Relaxed structures: PrFeSi

Films of PrFeSi with (100) faces were cut to different thicknesses. Each has the bulk's composition, and bare surfaces. The in-plane lattice was held at the bulk's, and all atoms relaxed.

PrFeSi (P4/nmm), spin-polarized, relaxed in PBEsol:
{"group": "P4/nmm", "origin": 2, "cell": {"a": 3.988, "c": 6.591}, "sites": [["Fe", "2a", 0.25, 0.75, 0], ["Pr", "2c", 0.25, 0.25, 0.6803], ["Si", "2c", 0.25, 0.25, 0.1753]]}

The (100) surface of PrFeSi (P4/nmm), 4.0 Å film, spin-polarized, relaxed in PBEsol (doubtful):
6
Lattice="3.9876 0 0 0 6.5906 0 0 0 14.9938" pbc="T T F"
Si 0 1.413 6.436
Pr 0 4.708 6.536
Fe 1.994 0.453 6.91
Fe 0 6.137 8.083
Pr 1.994 1.883 8.458
Si 1.994 5.177 8.558
